Relaxed structures: HfSi2

In HfSi2, one Si atom in 20 (next to 6 Hf and 2 Si) was replaced by Ni, Zn or Pb. All runs used one cell of 30 atoms, in which the atoms and the lattice relaxed.

HfSi2 (C2/c), relaxed in HSE12s:
{"group": "C2/c", "cell": {"a": 3.666, "b": 14.597, "c": 3.633, "beta": 90.01}, "sites": [["Hf", "4e", 0, 0.1058, 0.75], ["Si", "4e", 0, 0.2505, 0.25], ["Si", "4e", 0, 0.4463, 0.75]]}

Ni substituting for Si (next to 6 Hf and 2 Si) in HfSi2 (C2/c), 1 in 20, relaxed in r2SCAN:
30
Lattice="-3.6634 0 7.3027 -7.3283 0 -3.6521 1.8317 -7.2437 -3.6514" pbc="T T T"
Si -5.489 -3.621 -4.562
Si -3.657 -6.61 -4.512
Si -5.495 -0.761 -2.751
Hf -5.515 -5.725 -2.74
Hf -1.813 -5.725 -2.738
Si -7.334 -3.623 -2.739
Si -3.664 -3.631 -2.739
Si -3.671 -6.61 -0.966
Si -7.331 -6.462 -0.921
Si 0 -6.47 -0.913
Si -5.497 -3.606 -0.906
Si -1.839 -3.621 -0.916
Hf -7.344 -1.503 -0.928
Hf -3.652 -1.508 -0.927
Hf 0 -1.517 -0.913
Hf -9.149 -5.728 0.927
Hf -5.496 -5.729 0.912
Hf -1.843 -5.728 0.898
Si -7.298 -3.588 0.912
Si -3.694 -3.588 0.913
Si -9.139 -0.767 0.912
Si -1.853 -0.767 0.913
Ni -5.496 -0.693 0.912
Si -3.661 -6.462 2.746
Si -5.495 -3.606 2.731
Si -1.832 -3.609 2.738
Hf -7.34 -1.508 2.752
Hf -3.648 -1.503 2.753
Si -3.658 -3.623 4.564
Si -5.497 -0.761 4.576

Ni substituting for Si (next to 6 Hf and 2 Si) in HfSi2 (C2/c), 1 in 20, relaxed in PBEsol:
30
Lattice="-3.6581 0 7.2866 -7.3131 0 -3.6417 1.829 -7.1297 -3.6433" pbc="T T T"
Si -5.477 -3.564 -4.551
Si -3.648 -6.472 -4.504
Hf -5.504 -5.646 -2.734
Hf -1.809 -5.646 -2.729
Si -7.321 -3.563 -2.732
Si -3.656 -3.572 -2.732
Si -5.482 -0.789 -2.742
Si -3.665 -6.472 -0.959
Si -7.315 -6.332 -0.916
Si 0 -6.337 -0.911
Si -5.485 -3.552 -0.902
Si -1.836 -3.564 -0.913
Hf -7.326 -1.467 -0.921
Hf -3.648 -1.472 -0.917
Hf 0 -1.479 -0.911
Hf -9.131 -5.651 0.924
Hf -5.485 -5.656 0.912
Hf -1.839 -5.651 0.899
Si -7.283 -3.531 0.91
Si -3.687 -3.531 0.913
Si -9.124 -0.788 0.911
Si -1.847 -0.788 0.912
Ni -5.485 -0.695 0.912
Si -3.656 -6.332 2.739
Si -5.486 -3.552 2.725
Si -1.829 -3.554 2.733
Hf -7.323 -1.472 2.741
Hf -3.645 -1.467 2.744
Si -3.65 -3.563 4.555
Si -5.489 -0.789 4.565

Ni substituting for Si (next to 6 Hf and 2 Si) in HfSi2 (C2/c), 1 in 20, relaxed in r2SCAN+rVV10:
30
Lattice="-3.6572 0 7.2926 -7.3158 0 -3.647 1.8286 -7.2119 -3.6463" pbc="T T T"
Si -5.48 -3.605 -4.555
Si -3.651 -6.575 -4.505
Hf -5.506 -5.703 -2.736
Hf -1.81 -5.703 -2.734
Si -7.322 -3.606 -2.735
Si -3.658 -3.615 -2.735
Si -5.485 -0.764 -2.747
Si -3.665 -6.575 -0.965
Si -7.319 -6.429 -0.919
Si 0 -6.437 -0.912
Si -5.487 -3.591 -0.904
Si -1.836 -3.605 -0.915
Hf -7.33 -1.492 -0.926
Hf -3.647 -1.498 -0.924
Hf 0 -1.506 -0.912
Hf -9.133 -5.706 0.925
Hf -5.487 -5.709 0.911
Hf -1.84 -5.706 0.897
Si -7.285 -3.572 0.91
Si -3.688 -3.572 0.912
Si -9.124 -0.769 0.91
Si -1.849 -0.769 0.912
Ni -5.487 -0.695 0.911
Si -3.654 -6.429 2.741
Si -5.486 -3.591 2.726
Si -1.829 -3.594 2.735
Hf -7.327 -1.498 2.746
Hf -3.643 -1.492 2.748
Si -3.651 -3.606 4.558
Si -5.488 -0.764 4.569

Ni substituting for Si (next to 6 Hf and 2 Si) in HfSi2 (C2/c), 1 in 20, relaxed in HSE06:
30
Lattice="-3.6684 0 7.2986 -7.3403 0 -3.651 1.8342 -7.2434 -3.6493" pbc="T T T"
Si -5.498 -3.621 -4.559
Si -3.663 -6.611 -4.511
Si -5.505 -0.769 -2.751
Hf -5.526 -5.726 -2.74
Hf -1.815 -5.726 -2.736
Si -7.348 -3.623 -2.739
Si -3.67 -3.634 -2.738
Si -3.677 -6.611 -0.965
Si -7.343 -6.451 -0.921
Si 0 -6.46 -0.912
Si -5.505 -3.607 -0.909
Si -1.843 -3.621 -0.917
Hf -7.357 -1.504 -0.933
Hf -3.657 -1.51 -0.933
Hf 0 -1.519 -0.912
Hf -9.163 -5.726 0.925
Hf -5.505 -5.727 0.911
Hf -1.847 -5.726 0.898
Si -7.306 -3.587 0.91
Si -3.703 -3.587 0.913
Si -9.149 -0.774 0.911
Si -1.86 -0.774 0.912
Ni -5.505 -0.681 0.911
Si -3.666 -6.451 2.744
Si -5.504 -3.607 2.731
Si -1.834 -3.609 2.737
Hf -7.352 -1.51 2.756
Hf -3.652 -1.504 2.756
Si -3.661 -3.623 4.562
Si -5.504 -0.769 4.574

Zn substituting for Si (next to 6 Hf and 2 Si) in HfSi2 (C2/c), 1 in 20, relaxed in r2SCAN:
30
Lattice="-3.6635 0 7.3067 -7.322 0 -3.6508 1.8318 -7.2813 -3.6533" pbc="T T T"
Si -5.488 -3.635 -4.564
Si -3.655 -6.577 -4.536
Hf -5.503 -5.737 -2.739
Hf -1.818 -5.737 -2.738
Si -7.324 -3.649 -2.742
Si -3.661 -3.644 -2.739
Si -5.497 -0.762 -2.736
Hf -7.356 -1.529 -0.957
Hf -3.632 -1.528 -0.953
Si -3.667 -6.577 -0.941
Si -7.322 -6.498 -0.912
Si 0 -6.504 -0.913
Si -5.489 -3.617 -0.915
Si -1.833 -3.635 -0.913
Hf 0 -1.53 -0.913
Hf -9.146 -5.747 0.92
Hf -5.493 -5.733 0.915
Hf -1.839 -5.747 0.909
Si -7.316 -3.614 0.913
Si -3.669 -3.614 0.916
Zn -5.493 -0.863 0.915
Si -9.123 -0.764 0.922
Si -1.862 -0.764 0.907
Si -3.663 -6.498 2.741
Si -5.496 -3.617 2.744
Si -1.832 -3.631 2.74
Hf -7.353 -1.528 2.783
Hf -3.629 -1.529 2.786
Si -3.661 -3.649 4.571
Si -5.488 -0.762 4.566

Zn substituting for Si (next to 6 Hf and 2 Si) in HfSi2 (C2/c), 1 in 20, relaxed in PBEsol:
30
Lattice="-3.6581 0 7.2979 -7.31 0 -3.6458 1.8291 -7.1523 -3.6489" pbc="T T T"
Si -5.479 -3.573 -4.557
Si -3.649 -6.431 -4.531
Hf -5.495 -5.652 -2.736
Hf -1.814 -5.652 -2.734
Si -7.314 -3.581 -2.739
Si -3.655 -3.581 -2.735
Si -5.489 -0.782 -2.732
Hf -7.345 -1.486 -0.953
Hf -3.625 -1.486 -0.951
Si -3.661 -6.431 -0.939
Si 0 -6.356 -0.912
Si -7.31 -6.348 -0.909
Si -5.481 -3.554 -0.913
Si -1.83 -3.573 -0.913
Hf 0 -1.486 -0.912
Hf -9.132 -5.661 0.921
Hf -1.836 -5.661 0.907
Hf -5.484 -5.648 0.914
Si -7.302 -3.546 0.914
Si -3.665 -3.546 0.914
Zn -5.484 -0.878 0.914
Si -9.11 -0.782 0.923
Si -1.858 -0.782 0.905
Si -3.657 -6.348 2.737
Si -5.487 -3.554 2.741
Si -1.829 -3.57 2.737
Hf -7.342 -1.486 2.779
Hf -3.622 -1.486 2.781
Si -3.654 -3.581 4.566
Si -5.478 -0.782 4.56

Zn substituting for Si (next to 6 Hf and 2 Si) in HfSi2 (C2/c), 1 in 20, relaxed in r2SCAN+rVV10:
30
Lattice="-3.6581 0 7.2974 -7.3112 0 -3.6462 1.829 -7.2455 -3.6487" pbc="T T T"
Si -5.48 -3.618 -4.558
Si -3.649 -6.541 -4.53
Hf -5.495 -5.714 -2.736
Hf -1.816 -5.714 -2.734
Si -7.313 -3.63 -2.738
Si -3.655 -3.627 -2.735
Si -5.489 -0.764 -2.733
Hf -7.345 -1.516 -0.954
Hf -3.627 -1.516 -0.951
Si -7.311 -6.46 -0.91
Si -3.661 -6.541 -0.94
Si 0 -6.466 -0.912
Si -5.481 -3.599 -0.913
Si -1.831 -3.618 -0.912
Hf 0 -1.518 -0.912
Hf -9.133 -5.723 0.919
Hf -5.484 -5.71 0.914
Hf -1.836 -5.723 0.908
Si -7.304 -3.595 0.913
Si -3.665 -3.595 0.915
Zn -5.484 -0.866 0.914
Si -9.11 -0.765 0.921
Si -1.858 -0.765 0.906
Si -3.658 -6.46 2.737
Si -5.488 -3.599 2.74
Si -1.829 -3.614 2.737
Hf -7.342 -1.516 2.778
Hf -3.623 -1.516 2.782
Si -3.655 -3.63 4.565
Si -5.48 -0.764 4.56

Zn substituting for Si (next to 6 Hf and 2 Si) in HfSi2 (C2/c), 1 in 20, relaxed in HSE06:
30
Lattice="-3.6721 0 7.3044 -7.3389 0 -3.6495 1.8361 -7.2769 -3.6522" pbc="T T T"
Si -5.501 -3.631 -4.563
Si -3.663 -6.566 -4.537
Hf -5.515 -5.734 -2.739
Hf -1.823 -5.734 -2.737
Si -7.341 -3.648 -2.742
Si -3.669 -3.644 -2.738
Si -5.511 -0.77 -2.735
Hf -7.377 -1.527 -0.962
Hf -3.637 -1.527 -0.958
Si -3.676 -6.566 -0.938
Si -7.338 -6.484 -0.911
Si 0 -6.49 -0.913
Si -5.501 -3.612 -0.916
Si -1.837 -3.631 -0.913
Hf 0 -1.53 -0.913
Hf -9.167 -5.742 0.92
Hf -5.505 -5.726 0.915
Hf -1.843 -5.742 0.91
Si -7.334 -3.612 0.912
Si -3.677 -3.612 0.917
Zn -5.505 -0.886 0.915
Si -9.142 -0.772 0.923
Si -1.868 -0.772 0.906
Si -3.672 -6.484 2.74
Si -5.509 -3.612 2.745
Si -1.836 -3.628 2.739
Hf -7.374 -1.527 2.787
Hf -3.633 -1.527 2.791
Si -3.67 -3.648 4.571
Si -5.5 -0.77 4.564

Pb substituting for Si (next to 6 Hf and 2 Si) in HfSi2 (C2/c), 1 in 20, relaxed in r2SCAN:
30
Lattice="-3.691 0 7.349 -7.3811 0 -3.674 1.8455 -7.3719 -3.6745" pbc="T T T"
Si -3.699 -6.407 -4.637
Si -5.559 -3.691 -4.582
Hf -1.815 -5.785 -2.762
Si -7.389 -3.706 -2.77
Si -3.69 -3.715 -2.756
Hf -5.566 -5.785 -2.749
Si -5.563 -0.736 -2.709
Hf -7.474 -1.608 -1.002
Hf -3.608 -1.607 -1.019
Si -7.377 -6.599 -0.903
Si 0 -6.614 -0.919
Si -3.682 -6.407 -0.874
Si -5.544 -3.688 -0.941
Si -1.822 -3.691 -0.929
Hf 0 -1.563 -0.919
Hf -9.249 -5.819 0.91
Hf -5.536 -5.78 0.919
Hf -1.823 -5.819 0.928
Si -7.412 -3.699 0.923
Si -3.66 -3.699 0.915
Pb -5.536 -0.942 0.919
Si -9.195 -0.778 0.947
Si -1.877 -0.778 0.89
Si -3.695 -6.599 2.74
Si -5.528 -3.688 2.779
Si -1.845 -3.719 2.756
Hf -3.598 -1.608 2.84
Hf -7.464 -1.607 2.856
Si -5.509 -0.736 4.547
Si -3.683 -3.706 4.607

Pb substituting for Si (next to 6 Hf and 2 Si) in HfSi2 (C2/c), 1 in 20, relaxed in PBEsol:
30
Lattice="-3.685 0 7.3394 -7.3695 0 -3.6694 1.8425 -7.2388 -3.6697" pbc="T T T"
Si -3.693 -6.256 -4.627
Si -5.551 -3.626 -4.575
Hf -1.811 -5.703 -2.759
Si -3.685 -3.652 -2.752
Si -7.378 -3.639 -2.767
Hf -5.559 -5.703 -2.746
Si -5.557 -0.75 -2.703
Hf -7.463 -1.561 -0.998
Hf -3.604 -1.56 -1.019
Si 0 -6.468 -0.917
Si -7.368 -6.45 -0.9
Si -3.677 -6.256 -0.877
Si -5.536 -3.622 -0.942
Si -1.819 -3.626 -0.929
Hf 0 -1.518 -0.917
Hf -9.235 -5.732 0.91
Hf -5.527 -5.693 0.918
Hf -1.82 -5.732 0.925
Si -7.402 -3.631 0.923
Si -3.652 -3.631 0.912
Pb -5.527 -0.946 0.918
Si -9.179 -0.796 0.949
Si -1.876 -0.796 0.886
Si -3.687 -6.45 2.735
Si -1.842 -3.655 2.752
Si -5.518 -3.622 2.777
Hf -3.591 -1.561 2.833
Hf -7.45 -1.56 2.854
Si -5.497 -0.75 4.538
Si -3.676 -3.639 4.602

Pb substituting for Si (next to 6 Hf and 2 Si) in HfSi2 (C2/c), 1 in 20, relaxed in r2SCAN+rVV10:
30
Lattice="-3.6844 0 7.3401 -7.3685 0 -3.6699 1.8422 -7.3355 -3.67" pbc="T T T"
Si -3.692 -6.374 -4.631
Si -5.549 -3.673 -4.577
Hf -1.812 -5.763 -2.759
Si -7.376 -3.687 -2.767
Si -3.684 -3.697 -2.752
Hf -5.556 -5.763 -2.746
Si -5.554 -0.737 -2.706
Hf -7.461 -1.594 -1.001
Hf -3.603 -1.594 -1.017
Si -7.365 -6.561 -0.902
Si 0 -6.577 -0.918
Si -3.676 -6.374 -0.874
Si -5.535 -3.67 -0.94
Si -1.819 -3.673 -0.928
Hf 0 -1.55 -0.918
Hf -9.233 -5.795 0.909
Hf -5.526 -5.756 0.918
Hf -1.82 -5.795 0.927
Si -7.399 -3.68 0.921
Si -3.654 -3.68 0.914
Pb -5.526 -0.942 0.918
Si -9.179 -0.778 0.946
Si -1.874 -0.778 0.889
Si -3.688 -6.561 2.737
Si -5.518 -3.67 2.775
Si -1.842 -3.7 2.753
Hf -3.592 -1.594 2.836
Hf -7.45 -1.594 2.852
Si -5.499 -0.737 4.541
Si -3.677 -3.687 4.602

Pb substituting for Si (next to 6 Hf and 2 Si) in HfSi2 (C2/c), 1 in 20, relaxed in HSE12s:
30
Lattice="-3.7011 0 7.3365 -7.4009 0 -3.6676 1.8506 -7.3646 -3.6682" pbc="T T T"
Si -3.708 -6.393 -4.628
Si -5.574 -3.686 -4.574
Hf -1.821 -5.784 -2.757
Si -7.409 -3.705 -2.765
Si -3.7 -3.715 -2.751
Hf -5.58 -5.784 -2.745
Si -5.577 -0.742 -2.705
Hf -7.492 -1.605 -0.999
Hf -3.62 -1.604 -1.014
Si -7.397 -6.585 -0.902
Si 0 -6.6 -0.917
Si -3.693 -6.393 -0.874
Si -5.559 -3.681 -0.939
Si -1.827 -3.686 -0.927
Hf 0 -1.561 -0.917
Hf -9.273 -5.815 0.909
Hf -5.551 -5.775 0.917
Hf -1.829 -5.815 0.926
Si -7.431 -3.695 0.922
Si -3.671 -3.695 0.913
Pb -5.551 -0.936 0.917
Si -9.22 -0.787 0.946
Si -1.882 -0.787 0.889
Si -3.705 -6.585 2.736
Si -5.543 -3.681 2.774
Si -1.85 -3.714 2.751
Hf -7.482 -1.604 2.849
Hf -3.61 -1.605 2.834
Si -5.524 -0.742 4.54
Si -3.693 -3.705 4.6

Pb substituting for Si (next to 6 Hf and 2 Si) in HfSi2 (C2/c), 1 in 20, relaxed in HSE06:
30
Lattice="-3.6997 0 7.3418 -7.3975 0 -3.6699 1.8499 -7.3612 -3.6709" pbc="T T T"
Si -3.706 -6.389 -4.631
Si -5.571 -3.685 -4.577
Hf -1.82 -5.78 -2.759
Si -7.405 -3.703 -2.767
Si -3.699 -3.713 -2.753
Hf -5.577 -5.78 -2.747
Si -5.575 -0.746 -2.708
Hf -7.488 -1.605 -0.999
Hf -3.619 -1.604 -1.015
Si -7.394 -6.579 -0.902
Si 0 -6.594 -0.918
Si -3.691 -6.389 -0.874
Si -5.557 -3.68 -0.94
Si -1.826 -3.685 -0.928
Hf 0 -1.561 -0.918
Hf -9.269 -5.811 0.91
Hf -5.548 -5.772 0.918
Hf -1.828 -5.811 0.927
Si -7.428 -3.693 0.922
Si -3.669 -3.693 0.914
Pb -5.548 -0.938 0.918
Si -9.216 -0.79 0.947
Si -1.881 -0.79 0.89
Si -3.703 -6.579 2.739
Si -5.54 -3.68 2.776
Si -1.85 -3.712 2.753
Hf -3.609 -1.605 2.836
Hf -7.478 -1.604 2.851
Si -5.522 -0.746 4.544
Si -3.692 -3.703 4.603
